Relaxed structures: Sn2S3Se

In Sn2S3Se, one Se atom in 4 was replaced by P, As or Sb. All runs used one cell of 24 atoms, in which the atoms and the lattice relaxed.

P substituting for Se in Sn2S3Se (P3m1), 1 in 4, relaxed in r2SCAN+D3(BJ) (VASP):
{"group": "P3m1", "cell": {"a": 7.343, "c": 12.161}, "sites": [["P", "1a", 0, 0, 0.7495], ["S", "1b", "1/3", "2/3", 0.2473], ["S", "1c", "2/3", "1/3", 0.0076], ["S", "1c", "2/3", "1/3", 0.503], ["S", "3d", 0.1665, 0.3329, 0.0076], ["S", "3d", 0.1687, 0.3375, 0.4944], ["S", "3d", 0.3337, 0.1668, 0.2475], ["Se", "3d", 0.0026, 0.5013, 0.7538], ["Sn", "1a", 0, 0, 0.1279], ["Sn", "1b", "1/3", "2/3", 0.616], ["Sn", "3d", 0.0002, 0.5001, 0.1277], ["Sn", "3d", 0.3252, 0.1626, 0.6185]]}

P substituting for Se in Sn2S3Se (P3m1), 1 in 4, relaxed in PBE+D3(BJ) (VASP):
{"group": "P3m1", "cell": {"a": 7.351, "c": 11.89}, "sites": [["P", "1a", 0, 0, 0.754], ["S", "1b", "1/3", "2/3", 0.2512], ["S", "1c", "2/3", "1/3", 0.003], ["S", "1c", "2/3", "1/3", 0.4992], ["S", "3d", 0.1662, 0.3324, 0.0029], ["S", "3d", 0.1687, 0.3374, 0.4899], ["S", "3d", 0.334, 0.167, 0.2517], ["Se", "3d", 0.0027, 0.5014, 0.759], ["Sn", "1a", 0, 0, 0.1281], ["Sn", "1b", "1/3", "2/3", 0.6155], ["Sn", "3d", 0.0003, 0.5001, 0.1276], ["Sn", "3d", 0.3249, 0.1624, 0.6187]]}

As substituting for Se in Sn2S3Se (P3m1), 1 in 4, relaxed in r2SCAN+D3(BJ) (VASP):
{"group": "P3m1", "cell": {"a": 7.359, "c": 12.181}, "sites": [["As", "1a", 0, 0, 0.7578], ["S", "1b", "1/3", "2/3", 0.2476], ["S", "1c", "2/3", "1/3", 0.0088], ["S", "1c", "2/3", "1/3", 0.5005], ["S", "3d", 0.1666, 0.3332, 0.0088], ["S", "3d", 0.169, 0.3381, 0.4937], ["S", "3d", 0.3335, 0.1668, 0.2479], ["Se", "3d", 0.0008, 0.5004, 0.7518], ["Sn", "1a", 0, 0, 0.1287], ["Sn", "1b", "1/3", "2/3", 0.6168], ["Sn", "3d", 0.0001, 0.5, 0.1286], ["Sn", "3d", 0.3272, 0.1636, 0.6159]]}

Sb substituting for Se in Sn2S3Se (P3m1), 1 in 4, relaxed in r2SCAN+D3(BJ) (VASP):
{"group": "P3m1", "cell": {"a": 7.383, "c": 12.279}, "sites": [["S", "1b", "1/3", "2/3", 0.2485], ["S", "1c", "2/3", "1/3", 0.0118], ["S", "1c", "2/3", "1/3", 0.4959], ["S", "3d", 0.1668, 0.3335, 0.012], ["S", "3d", 0.1708, 0.3417, 0.4915], ["S", "3d", 0.333, 0.1665, 0.2487], ["Sb", "1a", 0, 0, 0.7725], ["Se", "3d", 0.0002, 0.5001, 0.7482], ["Sn", "1a", 0, 0, 0.1309], ["Sn", "1b", "1/3", "2/3", 0.6169], ["Sn", "3d", 0.3298, 0.1649, 0.61], ["Sn", "3d", 0.5001, 0.0003, 0.1309]]}
